Relaxed structures: La2AuCoSb4

Biaxial strain was applied to La2AuCoSb4 in the (001) plane. Positive strain is tensile. The atoms and the rest of the lattice relaxed, so that the only stress is the imposed one.

La2AuCoSb4 (P-4m2), -1.5% biaxial strain in the (001) plane, spin-polarized, relaxed in LDA (VASP):
{"group": "P-4m2", "cell": {"a": 4.275, "c": 10.398}, "sites": [["Au", "1a", 0, 0, 0], ["Co", "1b", 0.5, 0.5, 0], ["La", "2g", 0, 0.5, 0.2531], ["Sb", "1c", 0.5, 0.5, 0.5], ["Sb", "1d", 0, 0, 0.5], ["Sb", "2g", 0, 0.5, 0.8452]]}

La2AuCoSb4 (P-4m2), -0.75% biaxial strain in the (001) plane, spin-polarized, relaxed in LDA (VASP):
{"group": "P-4m2", "cell": {"a": 4.308, "c": 10.295}, "sites": [["Au", "1a", 0, 0, 0], ["Co", "1b", 0.5, 0.5, 0], ["La", "2g", 0, 0.5, 0.2517], ["Sb", "1c", 0.5, 0.5, 0.5], ["Sb", "1d", 0, 0, 0.5], ["Sb", "2g", 0, 0.5, 0.8453]]}

La2AuCoSb4 (P-4m2), +0.75% biaxial strain in the (001) plane, spin-polarized, relaxed in LDA (VASP):
{"group": "P-4m2", "cell": {"a": 4.373, "c": 10.095}, "sites": [["Au", "1a", 0, 0, 0], ["Co", "1b", 0.5, 0.5, 0], ["La", "2g", 0, 0.5, 0.249], ["Sb", "1c", 0.5, 0.5, 0.5], ["Sb", "1d", 0, 0, 0.5], ["Sb", "2g", 0, 0.5, 0.8457]]}

La2AuCoSb4 (P-4m2), +1.5% biaxial strain in the (001) plane, spin-polarized, relaxed in LDA (VASP):
{"group": "P-4m2", "cell": {"a": 4.405, "c": 9.991}, "sites": [["Au", "1a", 0, 0, 0], ["Co", "1b", 0.5, 0.5, 0], ["La", "2g", 0, 0.5, 0.2476], ["Sb", "1c", 0.5, 0.5, 0.5], ["Sb", "1d", 0, 0, 0.5], ["Sb", "2g", 0, 0.5, 0.8461]]}

La2AuCoSb4 (P-4m2), +1.5% biaxial strain in the (001) plane, other dimensions held, spin-polarized, relaxed in LDA (VASP):
{"group": "P-4m2", "cell": {"a": 4.405, "c": 10.195}, "sites": [["Au", "1a", 0, 0, 0], ["Co", "1b", 0.5, 0.5, 0], ["La", "2g", 0, 0.5, 0.2487], ["Sb", "1c", 0.5, 0.5, 0.5], ["Sb", "1d", 0, 0, 0.5], ["Sb", "2g", 0, 0.5, 0.8482]]}
